Crystal record: Cs2GeCl5Br (I4mm)

The starting structure is a calculated one from the Alexandria database (agm005167506).

How was it computed?
HSE06: hybrid DFT (VASP), gave the structure
r2SCAN: meta-GGA DFT (VASP), relaxed for itself
PET-OMAD-S: machine-learned potential, relaxed for itself
r2SCAN+D3(BJ): meta-GGA DFT (GPAW), at the HSE06 geometry

Computing times, on virtual CPUs of a shared Intel Xeon server
Method | k-points | One run
HSE06 (VASP) | 2×2×2 | not given
r2SCAN (VASP) | 5×5×5 | not given
r2SCAN+D3(BJ) (GPAW) | 5×5×5 | 5.6 min on 2 CPUs
HLE17 (VASP) | 5×5×5 | not given
DSH (VASP) | 3×3×3 | not given
PET-OMAD-S | n/a | under 1 s on 1 CPU
One run is the wall time to compute the 9-atom cell from scratch, at fixed geometry with those k-points, plus any analysis of its bands, orbitals and charges, which differs between methods. One run of DSH (VASP) leaves out the run for its permittivity. Semilocal runs correct the energies, forces and stresses of HSE06 (VASP) for a coarse k-mesh, and a single run's time leaves them out.

The formation energy's elemental references include the Br2 molecule. The HSE06 k-mesh is coarse, which can put its gap about 0.05 eV off.

Where are the atoms?
The crystal is tetragonal, I4mm (No. 107), with a = 7.520 Å, c = 10.472 Å. Its sites are Cl 2a (0, 0, 0.9707), 8c (0.283, 0.283, 0.2505); Ge 2a (0, 0, 0.7515); Br 2a (0, 0, 0.5139); Cs 4b (0, 1/2, 0.4998). Ge has 1 Br at 2.49 and 5 Cl at 2.29 to 2.31 Å.

What is known of its stability?
At 0 K, PET-OMAD-S finds no imaginary vibration in a supercell of 72 atoms.

What does the calculation predict?
Property | HSE06 | r2SCAN | PET-OMAD-S | r2SCAN+D3(BJ)
Band gap (eV) | 3.28 | 2.20 | n/a | 2.36
Formation energy (eV/atom) | −1.463 | −1.610 | −1.452 | n/a
Volume per atom (Å³) | 32.90 | 31.39 | 30.25 | n/a
Bulk modulus (GPa) | n/a | n/a | 12 | n/a
Harmonic-mean electron mass (m_e) | 0.651 | 0.621 | n/a | 0.694

In HSE06 the gap is direct; the valence edge is mainly Br p and Cl p; the conduction edge is mainly Ge s and Cl p. The hybrid DSH in the program VASP disagrees on the band gap, giving 5.16 eV.